Hexagonal W4AuSnC2 from first principles

W4AuSnC2 was derived from V4AuSnC2 (P-6m2) by replacing V by W.

r2SCAN: meta-GGA DFT, gave the structure
HSE06: hybrid DFT, relaxed for itself
PBEsol: plane-wave DFT, relaxed for itself
PET-OMAD-S: machine-learned potential, relaxed for itself

Computing times, on virtual CPUs of a shared AMD EPYC server
Method | k-points | One run
r2SCAN | 16×16×3 | 56 s on 1 CPU
PBEsol | 16×16×3 | 52 s on 1 CPU
r2SCAN+SOC | 16×16×3 | 90 s on 2 CPUs
HSE06 | 13×13×3 | 51 s on 8 CPUs
PET-OMAD-S | n/a | under 1 s on 1 CPU
One run is the wall time to compute the 8-atom cell from scratch, at fixed geometry with those k-points, plus any analysis of its bands, orbitals and charges, which differs between methods.

A machine-learned potential finds that this structure, once disturbed, distorts and gains at least 30 meV per atom. The formation energy's elemental references include diamond-cubic C. HSE06 tends to make a metal's bands too wide and its moments too large, so a GGA is often nearer to measurement. The density of states is a broadened average over interpolated bands, and can be 20% or more from the value at the Fermi level itself.

Hexagonal, P-6m2 (No. 187), with a = 3.144 Å, c = 13.434 Å
C 2h (1/3, 2/3, 0.2466)
W 2i (2/3, 1/3, 0.3282), 2g (0, 0, 0.1653)
Sn 1b (0, 0, 1/2)
Au 1e (2/3, 1/3, 0)

Formation energy (eV/atom): r2SCAN gives 0.273, HSE06 gives 0.298, PBEsol gives 0.184, PET-OMAD-S gives 0.163
Volume per atom (Å³): r2SCAN gives 14.38, HSE06 gives 14.24, PBEsol gives 14.15, PET-OMAD-S gives 14.19
Density of states at E_F (states/eV per atom): r2SCAN gives 0.71, HSE06 gives 0.58, PBEsol gives 0.74
Highest phonon at Γ (cm⁻¹): PBEsol gives 670, PET-OMAD-S gives 680

It has no band gap in r2SCAN, and the states at the Fermi level are mainly W d. It has none in HSE06 either.

At 0 K, PBEsol finds it unstable against strain. In r2SCAN it is unstable against its elements.